Relaxed structures: Li4Mg2SiSn

One point defect at a time was put into Li4Mg2SiSn: Li vacancy (site 1 of 5); Mg-on-Li antisite (site 1 of 5); Si vacancy. The perfect cell has 32 atoms. Its lattice was held, and the atoms relaxed.

A neutral Li vacancy (site 1 of 5) in Li4Mg2SiSn (Cmm2), 32-atom cell, spin-polarized, relaxed in PBEsol (VASP):
{"group": "Imm2", "cell": {"a": 9.19, "b": 9.191, "c": 13.111}, "sites": [["Li", "2b", 0, 0.5, 0.5021], ["Li", "2b", 0, 0.5, 0.756], ["Li", "2b", 0, 0.5, 0.994], ["Li", "4c", 0.1509, 0.5, 0.3285], ["Li", "4c", 0.229, 0.5, 0.8697], ["Li", "4d", 0, 0.2583, 0.6338], ["Li", "4d", 0, 0.3091, 0.1615], ["Li", "8e", 0.2416, 0.2527, 0.7573], ["Mg", "2a", 0, 0, 0.2534], ["Mg", "2a", 0, 0, 0.4924], ["Mg", "2a", 0, 0, 0.7647], ["Mg", "2a", 0, 0, 0.9976], ["Mg", "8e", 0.2469, 0.2415, 0.9912], ["Si", "4d", 0, 0.2503, 0.3731], ["Si", "4d", 0, 0.2564, 0.8737], ["Sn", "4c", 0.2417, 0.5, 0.631], ["Sn", "4c", 0.2485, 0.5, 0.1248]]}

A neutral Mg-on-Li antisite (site 1 of 5) in Li4Mg2SiSn (Cmm2), 32-atom cell, spin-polarized, relaxed in PBEsol (VASP):
32
Lattice="0 9.1903 0 -9.1912 0 0 -4.5956 4.5951 6.5557" pbc="T T T"
Sn -9.191 2.347 1.667
Sn -4.596 2.275 1.657
Sn -9.191 6.843 1.667
Sn -4.596 6.915 1.657
Li -6.854 9.19 1.673
Li -2.337 9.19 1.673
Li -7.042 4.595 1.787
Li -2.149 4.595 1.787
Li -9.191 4.595 3.317
Mg -4.596 4.595 3.362
Li -11.502 6.91 3.355
Li -6.881 6.91 3.355
Mg -9.191 9.19 3.376
Mg -4.596 9.19 3.386
Li -11.502 11.471 3.355
Li -6.881 11.471 3.355
Li -9.191 6.639 4.762
Li -9.191 11.742 4.762
Si -11.475 4.595 4.902
Si -6.908 4.595 4.902
Li -4.596 6.933 4.9
Si -11.506 9.19 4.901
Si -6.876 9.19 4.901
Li -4.596 11.447 4.9
Li -9.191 4.595 6.51
Mg -4.596 4.595 6.498
Mg -11.477 6.905 6.455
Mg -6.906 6.905 6.455
Mg -9.191 9.19 6.452
Li -4.596 9.19 6.477
Mg -11.477 11.475 6.455
Mg -6.906 11.475 6.455

A neutral Si vacancy in Li4Mg2SiSn (Cmm2), 32-atom cell, spin-polarized, relaxed in PBEsol (VASP):
31
Lattice="0 9.1903 0 -9.1912 0 0 -4.5956 4.5951 6.5557" pbc="T T T"
Li -6.785 9.19 1.567
Sn -4.591 2.228 1.695
Sn -9.21 2.334 1.681
Sn -9.21 6.856 1.681
Sn -4.591 6.962 1.695
Li -7.044 4.595 1.78
Li -2.4 9.19 1.771
Li -2.191 4.595 1.855
Li -9.191 4.595 3.313
Li -11.471 6.923 3.335
Li -6.901 6.863 3.35
Li -11.471 11.457 3.335
Li -6.901 11.518 3.35
Mg -4.651 4.595 3.36
Li -4.634 9.19 3.37
Mg -9.098 9.19 3.468
Li -9.238 6.611 4.802
Li -4.457 7 4.791
Li -4.457 11.381 4.791
Li -9.238 11.769 4.802
Si -11.505 4.595 4.929
Si -6.956 4.595 4.893
Si -11.577 9.19 4.881
Mg -6.894 6.985 6.372
Mg -6.894 11.396 6.372
Li -9.143 4.595 6.525
Mg -4.667 4.595 6.49
Mg -11.486 6.939 6.493
Mg -9.191 9.19 6.463
Li -4.572 9.19 6.514
Mg -11.486 11.442 6.493
